Relaxed structures: SrCd2P2

Films of SrCd2P2 with (0001) faces were cut to different thicknesses. Each has the bulk's composition, and bare surfaces. Indices refer to the conventional cell of the ordered crystal (P-3m1). The in-plane lattice was held at the bulk's, and all atoms relaxed.

The (0001) surface of SrCd2P2 (P-3m1), 7.3 Å film, relaxed in PBE (VASP):
5
Lattice="4.3837 0 0 -2.1919 3.7964 0 0 0 18.3406" pbc="T T F"
Cd 0 2.531 6.674
P 2.192 1.265 7.225
Sr 0 0 9.17
P 0 2.531 11.116
Cd 2.192 1.265 11.666

The (0001) surface of SrCd2P2 (P-3m1), 14.6 Å film, relaxed in PBE (VASP):
10
Lattice="4.3837 0 0 -2.1919 3.7964 0 0 0 25.6616" pbc="T T F"
Cd 0 2.531 6.664
P 2.192 1.265 7.216
Sr 0 0 9.168
P 0 2.531 11.02
Cd 2.192 1.265 11.838
Cd 0 2.531 13.823
P 2.192 1.265 14.642
Sr 0 0 16.494
P 0 2.531 18.445
Cd 2.192 1.265 18.998

The (0001) surface of SrCd2P2 (P-3m1), 22.0 Å film, relaxed in PBE (VASP):
15
Lattice="4.3837 0 0 -2.1919 3.7964 0 0 0 32.9827" pbc="T T F"
Cd 0 2.531 6.658
P 2.192 1.265 7.211
Sr 0 0 9.162
P 0 2.531 11.014
Cd 2.192 1.265 11.833
Cd 0 2.531 13.816
P 2.192 1.265 14.637
Sr 0 0 16.491
P 0 2.531 18.346
Cd 2.192 1.265 19.166
Cd 0 2.531 21.15
P 2.192 1.265 21.969
Sr 0 0 23.821
P 0 2.531 25.772
Cd 2.192 1.265 26.325
